Relaxed structures: V3Sn

In V3Sn, one V atom in 24 was replaced by Ti or Mo. All runs used one cell of 32 atoms, in which the atoms and the lattice relaxed.

Ti substituting for V in V3Sn (Pm-3n), 1 in 24, relaxed in r2SCAN:
{"group": "I-4m2", "cell": {"a": 9.9, "c": 9.881}, "sites": [["Sn", "8i", 0, 0.251, 0.8741], ["Sn", "8i", 0, 0.2513, 0.3761], ["Ti", "2a", 0, 0, 0], ["V", "2b", 0, 0, 0.5], ["V", "2c", 0, 0.5, 0.25], ["V", "2d", 0, 0.5, 0.75], ["V", "4e", 0, 0, 0.2592], ["V", "4f", 0, 0.5, 0.5007], ["V", "16j", 0.125, 0.2514, 0.1265], ["V", "16j", 0.1258, 0.2499, 0.6249]]}

Ti substituting for V in V3Sn (Pm-3n), 1 in 24, relaxed in PBEsol:
{"group": "I-4m2", "cell": {"a": 9.842, "c": 9.784}, "sites": [["Sn", "8i", 0, 0.2511, 0.874], ["Sn", "8i", 0, 0.2514, 0.3758], ["Ti", "2a", 0, 0, 0], ["V", "2b", 0, 0, 0.5], ["V", "2c", 0, 0.5, 0.25], ["V", "2d", 0, 0.5, 0.75], ["V", "4e", 0, 0, 0.2591], ["V", "4f", 0, 0.5, 0.5007], ["V", "16j", 0.1259, 0.2511, 0.126], ["V", "16j", 0.1266, 0.25, 0.6249]]}

Ti substituting for V in V3Sn (Pm-3n), 1 in 24, relaxed in HSE06:
{"group": "I-4m2", "cell": {"a": 9.845, "c": 9.86}, "sites": [["Sn", "8i", 0, 0.2506, 0.3763], ["Sn", "8i", 0, 0.2513, 0.8748], ["Ti", "2a", 0, 0, 0], ["V", "2b", 0, 0, 0.5], ["V", "2c", 0, 0.5, 0.25], ["V", "2d", 0, 0.5, 0.75], ["V", "4e", 0, 0, 0.2578], ["V", "4f", 0, 0.5, 0.0003], ["V", "16j", 0.1246, 0.2524, 0.1278], ["V", "16j", 0.1249, 0.2495, 0.6248]]}

Mo substituting for V in V3Sn (Pm-3n), 1 in 24, relaxed in r2SCAN:
{"group": "I-4m2", "cell": {"a": 9.876, "c": 9.896}, "sites": [["Mo", "2a", 0, 0, 0], ["Sn", "8i", 0, 0.2499, 0.3741], ["Sn", "8i", 0, 0.2528, 0.8727], ["V", "2b", 0, 0, 0.5], ["V", "2c", 0, 0.5, 0.25], ["V", "2d", 0, 0.5, 0.75], ["V", "4e", 0, 0, 0.2497], ["V", "4f", 0, 0.5, 0.0013], ["V", "16j", 0.1245, 0.2503, 0.1239], ["V", "16j", 0.1252, 0.2494, 0.6235]]}

Mo substituting for V in V3Sn (Pm-3n), 1 in 24, relaxed in PBEsol:
{"group": "I-4m2", "cell": {"a": 9.807, "c": 9.824}, "sites": [["Mo", "2a", 0, 0, 0], ["Sn", "8i", 0, 0.25, 0.3738], ["Sn", "8i", 0, 0.2527, 0.8723], ["V", "2b", 0, 0, 0.5], ["V", "2c", 0, 0.5, 0.25], ["V", "2d", 0, 0.5, 0.75], ["V", "4e", 0, 0, 0.2501], ["V", "4f", 0, 0.5, 0.0012], ["V", "16j", 0.1246, 0.2503, 0.1235], ["V", "16j", 0.1254, 0.2494, 0.6232]]}

Mo substituting for V in V3Sn (Pm-3n), 1 in 24, relaxed in HSE06:
{"group": "I-4m2", "cell": {"a": 9.829, "c": 9.847}, "sites": [["Mo", "2a", 0, 0, 0], ["Sn", "8i", 0, 0.2504, 0.3744], ["Sn", "8i", 0, 0.2521, 0.8721], ["V", "2b", 0, 0, 0.5], ["V", "2c", 0, 0.5, 0.25], ["V", "2d", 0, 0.5, 0.75], ["V", "4e", 0, 0, 0.2518], ["V", "4f", 0, 0.5, 0.0004], ["V", "16j", 0.1239, 0.2502, 0.124], ["V", "16j", 0.1258, 0.2494, 0.6232]]}
